Relaxed structures: Cs3Au2I

In Cs3Au2I, a fraction x of the Au atoms was replaced by Ag. Every composition used one cell of 12 atoms with 4 of these sites, and the atoms and the lattice relaxed.

Cs3Au2I (P4/mmm), relaxed in MS-PBEl (VASP):
{"group": "P4/mmm", "cell": {"a": 4.585, "c": 13.71}, "sites": [["Au", "2h", 0.5, 0.5, 0.1596], ["Cs", "1a", 0, 0, 0], ["Cs", "2g", 0, 0, 0.3244], ["I", "1d", 0.5, 0.5, 0.5]]}

Cs3Au2I (P4/mmm), relaxed in AM05 (SIESTA):
{"group": "P4/mmm", "cell": {"a": 4.424, "c": 12.744}, "sites": [["Au", "2h", 0.5, 0.5, 0.143], ["Cs", "1a", 0, 0, 0], ["Cs", "2g", 0, 0, 0.3177], ["I", "1d", 0.5, 0.5, 0.5]]}

Cs6AgAu3I2 (I4mm), relaxed in PBEsol (our DFT code):
{"group": "I4mm", "cell": {"a": 6.126, "c": 25.638}, "sites": [["Ag", "2a", 0, 0, 0.0751], ["Au", "2a", 0, 0, 0.4216], ["Au", "2a", 0, 0, 0.5772], ["Au", "2a", 0, 0, 0.9241], ["Cs", "4b", 0, 0.5, 0.1616], ["Cs", "4b", 0, 0.5, 0.3405], ["Cs", "4b", 0, 0.5, 0.4979], ["I", "2a", 0, 0, 0.2509], ["I", "2a", 0, 0, 0.7509]]}

Cs6AgAu3I2 (I4mm), relaxed in AM05 (SIESTA):
{"group": "I4mm", "cell": {"a": 6.274, "c": 25.861}, "sites": [["Ag", "2a", 0, 0, 0.0726], ["Au", "2a", 0, 0, 0.4243], ["Au", "2a", 0, 0, 0.5746], ["Au", "2a", 0, 0, 0.9267], ["Cs", "4b", 0, 0.5, 0.1614], ["Cs", "4b", 0, 0.5, 0.3405], ["Cs", "4b", 0, 0.5, 0.4982], ["I", "2a", 0, 0, 0.2508], ["I", "2a", 0, 0, 0.751]]}

Cs3AgAuI (I4/mmm), relaxed in PBEsol (our DFT code):
{"group": "I4/mmm", "cell": {"a": 6.164, "c": 25.786}, "sites": [["Ag", "4e", 0, 0, 0.3269], ["Au", "4e", 0, 0, 0.1735], ["Cs", "4d", 0, 0.5, 0.25], ["Cs", "8g", 0, 0.5, 0.0885], ["I", "2a", 0, 0, 0], ["I", "2b", 0, 0, 0.5]]}

Cs3AgAuI (I4/mmm), relaxed in MS-PBEl (VASP):
{"group": "I4/mmm", "cell": {"a": 6.564, "c": 27.8}, "sites": [["Ag", "4e", 0, 0, 0.3299], ["Au", "4e", 0, 0, 0.1702], ["Cs", "4d", 0, 0.5, 0.25], ["Cs", "8g", 0, 0.5, 0.086], ["I", "2a", 0, 0, 0], ["I", "2b", 0, 0, 0.5]]}

Cs3AgAuI (I4/mmm), relaxed in AM05 (SIESTA):
{"group": "I4/mmm", "cell": {"a": 6.305, "c": 26.131}, "sites": [["Ag", "4e", 0, 0, 0.3253], ["Au", "4e", 0, 0, 0.1748], ["Cs", "4d", 0, 0.5, 0.25], ["Cs", "8g", 0, 0.5, 0.0883], ["I", "2a", 0, 0, 0], ["I", "2b", 0, 0, 0.5]]}

Cs6Ag3AuI2 (I4mm), relaxed in PBEsol (our DFT code):
{"group": "I4mm", "cell": {"a": 6.197, "c": 26.02}, "sites": [["Ag", "2a", 0, 0, 0.0777], ["Ag", "2a", 0, 0, 0.4229], ["Ag", "2a", 0, 0, 0.5758], ["Au", "2a", 0, 0, 0.9213], ["Cs", "4b", 0, 0.5, 0.164], ["Cs", "4b", 0, 0.5, 0.3385], ["Cs", "4b", 0, 0.5, 0.4977], ["I", "2a", 0, 0, 0.251], ["I", "2a", 0, 0, 0.751]]}

Cs6Ag3AuI2 (I4mm), relaxed in AM05 (SIESTA):
{"group": "I4mm", "cell": {"a": 6.333, "c": 26.467}, "sites": [["Ag", "2a", 0, 0, 0.0773], ["Ag", "2a", 0, 0, 0.4236], ["Ag", "2a", 0, 0, 0.5753], ["Au", "2a", 0, 0, 0.9217], ["Cs", "4b", 0, 0.5, 0.1642], ["Cs", "4b", 0, 0.5, 0.338], ["Cs", "4b", 0, 0.5, 0.498], ["I", "2a", 0, 0, 0.251], ["I", "2a", 0, 0, 0.7508]]}

Cs3Ag2I (P4/mmm), relaxed in MS-PBEl (VASP):
{"group": "P4/mmm", "cell": {"a": 4.701, "c": 14.109}, "sites": [["Ag", "2h", 0.5, 0.5, 0.1605], ["Cs", "1a", 0, 0, 0], ["Cs", "2g", 0, 0, 0.3317], ["I", "1d", 0.5, 0.5, 0.5]]}

Cs3Ag2I (P4/mmm), relaxed in AM05 (SIESTA):
{"group": "P4/mmm", "cell": {"a": 4.505, "c": 13.344}, "sites": [["Ag", "2h", 0.5, 0.5, 0.1549], ["Cs", "1a", 0, 0, 0], ["Cs", "2g", 0, 0, 0.3284], ["I", "1d", 0.5, 0.5, 0.5]]}
